Magnetic moments of Dy2Fe11Co6B3 (R-3m)

The starting structure is that of Dy2Fe17C3 (R-3m), with the Fe on one of its sites replaced by Co, and C replaced by B.

VASP relaxed the atoms and the lattice in PBE, with PBE PAW potentials (B, Fe_pv, Co, Dy_3), a 520 eV cutoff, Gaussian smearing of 0.1 eV and 4×4×4 k-points along the computed cell's own vectors. The spins are collinear and spin–orbit coupling is left out, so no moment has an orbital part. An atom's moment is the part within a sphere round it, so the atoms' moments needn't add up to the cell's. In a test, such moments on V to Ni lay typically 0.2 to 0.4 μB from measured ordered moments.

Computing times, on virtual CPUs of a shared server
Method | k-points | Work | Runs | Total CPU time
PBE (VASP) | 4×4×4 | 1 cell of 22 atoms, relaxed | 2 | 75 min
A total includes any relaxation, mostly from another method's geometry, and further runs for band edges, spin states, other properties or references, whose cells and meshes can differ.

The 4f electrons of Dy are frozen in the core, as in Dy³⁺, so no computed moment includes theirs. By Hund's rules the free ion has 10 μB, from spin and orbit together, and a crystal's field can lower that. The PBE formation energy is against the pure elements, each relaxed by the same method, and has no fitted corrections. In a test on known compounds, such values lay typically 0.05 eV per atom from measured enthalpies, and over 0.18 in one case of ten. It doesn't show whether the crystal is stable against other compounds.

Net spin moment of the 22-atom cell, without the 4f electrons of Dy: PBE gives 31.47 μB
Formation energy: PBE gives −0.096 eV/atom
Volume: PBE gives 12.25 Å³ per atom

In PBE the state given has antiparallel spins that don't cancel, and no gap or one of under 0.1 eV. Its spins started with sizes of 3 μB on Fe and 2.5 μB on Co. The crystal was relaxed from a start with parallel spins. No other order was tried, so the true one is left open. The relaxation kept the symmetry of the atoms and their starting spins. Any distortions of under 0.02 Å were then averaged out.

The crystal is trigonal (R-3m). Its 22-atom cell in fractional coordinates:
a, b, c = 6.497, 6.497, 6.497 Å; α, β, γ = 83.67°, 83.67°, 83.67°
B 0.5 0 0.5
B 0.5 0.5 0
B 0 0.5 0.5
Fe 0 0.5 0
Fe 0 0 0.5
Fe 0.5 0 0
Fe 0.3393 0.8463 0.3393
Fe 0.3393 0.3393 0.8463
Fe 0.8463 0.3393 0.3393
Fe 0.6607 0.1537 0.6607
Fe 0.6607 0.6607 0.1537
Fe 0.1537 0.6607 0.6607
Fe 0.9053 0.9053 0.9053
Fe 0.0947 0.0947 0.0947
Co 0.2798 0 0.7202
Co 0.7202 0.2798 0
Co 0 0.7202 0.2798
Co 0.2798 0.7202 0
Co 0 0.2798 0.7202
Co 0.7202 0 0.2798
Dy 0.6576 0.6576 0.6576
Dy 0.3424 0.3424 0.3424

Spin moments in μB, without the 4f electrons of Dy, in the same order of atoms:
PBE: −0.14 −0.14 −0.14 2.58 2.58 2.58 2.16 2.16 2.16 2.16 2.16 2.16 2.59 2.59 1.21 1.21 1.21 1.21 1.21 1.21 −0.36 −0.36